Relaxed structures: CoPt

In CoPt, one Pt atom in 16 was replaced by Ca, Sc or Rh. All runs used one cell of 32 atoms, in which the atoms and the lattice relaxed.

Ca substituting for Pt in CoPt (P4/mmm), 1 in 16, spin-polarized, relaxed in PBEsol:
{"group": "I4/mmm", "cell": {"a": 7.572, "c": 14.694}, "sites": [["Ca", "2a", 0, 0, 0], ["Co", "16n", 0, 0.2495, 0.3742], ["Co", "16n", 0, 0.2661, 0.1272], ["Pt", "2b", 0, 0, 0.5], ["Pt", "4c", 0, 0.5, 0], ["Pt", "4d", 0, 0.5, 0.25], ["Pt", "4e", 0, 0, 0.2424], ["Pt", "8f", 0.25, 0.25, 0.25], ["Pt", "8h", 0.2466, 0.2466, 0.5]]}

Ca substituting for Pt in CoPt (P4/mmm), 1 in 16, spin-polarized, relaxed in HSE06:
{"group": "I4/mmm", "cell": {"a": 7.988, "c": 14.449}, "sites": [["Ca", "2a", 0, 0, 0], ["Co", "16n", 0, 0.2451, 0.3733], ["Co", "16n", 0, 0.2684, 0.1274], ["Pt", "2b", 0, 0, 0.5], ["Pt", "4c", 0, 0.5, 0], ["Pt", "4d", 0, 0.5, 0.25], ["Pt", "4e", 0, 0, 0.2388], ["Pt", "8f", 0.25, 0.25, 0.25], ["Pt", "8h", 0.2474, 0.2474, 0.5]]}

Sc substituting for Pt in CoPt (P4/mmm), 1 in 16, spin-polarized, relaxed in PBEsol:
{"group": "I4/mmm", "cell": {"a": 7.53, "c": 14.688}, "sites": [["Co", "16n", 0, 0.2491, 0.3747], ["Co", "16n", 0, 0.2574, 0.1262], ["Pt", "2b", 0, 0, 0.5], ["Pt", "4c", 0, 0.5, 0], ["Pt", "4d", 0, 0.5, 0.25], ["Pt", "4e", 0, 0, 0.2459], ["Pt", "8f", 0.25, 0.25, 0.25], ["Pt", "8h", 0.2492, 0.2492, 0], ["Sc", "2a", 0, 0, 0]]}

Rh substituting for Pt in CoPt (P4/mmm), 1 in 16, spin-polarized, relaxed in PBEsol:
{"group": "I4/mmm", "cell": {"a": 7.506, "c": 14.666}, "sites": [["Co", "16n", 0, 0.2477, 0.1244], ["Co", "16n", 0, 0.2497, 0.3751], ["Pt", "2b", 0, 0, 0.5], ["Pt", "4c", 0, 0.5, 0], ["Pt", "4d", 0, 0.5, 0.25], ["Pt", "4e", 0, 0, 0.2499], ["Pt", "8f", 0.25, 0.25, 0.25], ["Pt", "8h", 0.2489, 0.2489, 0], ["Rh", "2a", 0, 0, 0]]}

Rh substituting for Pt in CoPt (P4/mmm), 1 in 16, spin-polarized, relaxed in HSE06 (doubtful: it relaxed to a cell whose proportions differ from the given one's by over 8%):
{"group": "I4/mmm", "cell": {"a": 7.94, "c": 14.349}, "sites": [["Co", "16n", 0, 0.2487, 0.3743], ["Co", "16n", 0, 0.2496, 0.1234], ["Pt", "2b", 0, 0, 0.5], ["Pt", "4c", 0, 0.5, 0], ["Pt", "4d", 0, 0.5, 0.25], ["Pt", "4e", 0, 0, 0.2486], ["Pt", "8f", 0.25, 0.25, 0.25], ["Pt", "8h", 0.2486, 0.2486, 0.5], ["Rh", "2a", 0, 0, 0]]}
